Relaxed structures: AuSn4

In AuSn4, every Au atom was replaced by Cu, Pd or Ag. Each began in the structure of AuSn4, and the atoms and the lattice relaxed within its symmetry.

AuSn4 (Ccce), relaxed in optB86b-vdW (VASP):
{"group": "Ccce", "origin": 2, "cell": {"a": 6.553, "b": 11.862, "c": 6.589}, "sites": [["Au", "4b", 0, 0.25, 0.75], ["Sn", "16i", 0.1626, 0.1196, 0.0827]]}

AuSn4 (Ccce), relaxed in OFR2 (VASP):
{"group": "Ccce", "origin": 2, "cell": {"a": 6.453, "b": 11.896, "c": 6.49}, "sites": [["Au", "4b", 0, 0.25, 0.75], ["Sn", "16i", 0.1651, 0.1184, 0.0836]]}

CuSn4 (Ccce), relaxed in r2SCAN+D3(BJ)+SOC (our DFT code):
{"group": "Ccce", "origin": 2, "cell": {"a": 6.267, "b": 11.894, "c": 6.283}, "sites": [["Cu", "4b", 0, 0.25, 0.75], ["Sn", "16i", 0.1799, 0.1218, 0.0707]]}

PdSn4 (Ccce), relaxed in r2SCAN+D3(BJ)+SOC (our DFT code):
{"group": "Ccce", "origin": 2, "cell": {"a": 6.431, "b": 11.465, "c": 6.406}, "sites": [["Pd", "4b", 0, 0.25, 0.75], ["Sn", "16i", 0.1696, 0.1235, 0.081]]}

AgSn4 (Ccce), relaxed in optB86b-vdW (VASP):
{"group": "Ccce", "origin": 2, "cell": {"a": 6.537, "b": 12.003, "c": 6.552}, "sites": [["Ag", "4b", 0, 0.25, 0.75], ["Sn", "16i", 0.1651, 0.1177, 0.0797]]}

AgSn4 (Ccce), relaxed in OFR2 (VASP):
{"group": "Ccce", "origin": 2, "cell": {"a": 6.434, "b": 12.081, "c": 6.439}, "sites": [["Ag", "4b", 0, 0.25, 0.75], ["Sn", "16i", 0.1694, 0.1162, 0.0801]]}

AgSn4 (Ccce), relaxed in r2SCAN+D3(BJ)+SOC (our DFT code):
{"group": "Ccce", "origin": 2, "cell": {"a": 6.423, "b": 12.146, "c": 6.451}, "sites": [["Ag", "4b", 0, 0.25, 0.75], ["Sn", "16i", 0.1698, 0.1156, 0.0783]]}

PdSn4 (Ccce), held on the lattice of AuSn4, relaxed in r2SCAN (our DFT code):
{"group": "Ccce", "origin": 2, "cell": {"a": 6.49, "b": 12.032, "c": 6.532}, "sites": [["Pd", "4b", 0, 0.25, 0.75], ["Sn", "16i", 0.1771, 0.1243, 0.075]]}

PdSn4 (Ccce), held on the lattice of AuSn4, relaxed in PBEsol (our DFT code):
{"group": "Ccce", "origin": 2, "cell": {"a": 6.491, "b": 11.764, "c": 6.523}, "sites": [["Pd", "4b", 0, 0.25, 0.75], ["Sn", "16i", 0.1709, 0.1257, 0.0781]]}

PdSn4 (Ccce), held on the lattice of AuSn4, relaxed in r2SCAN+D3(BJ)+SOC (our DFT code):
{"group": "Ccce", "origin": 2, "cell": {"a": 6.464, "b": 11.883, "c": 6.479}, "sites": [["Pd", "4b", 0, 0.25, 0.75], ["Sn", "16i", 0.1753, 0.1239, 0.0771]]}
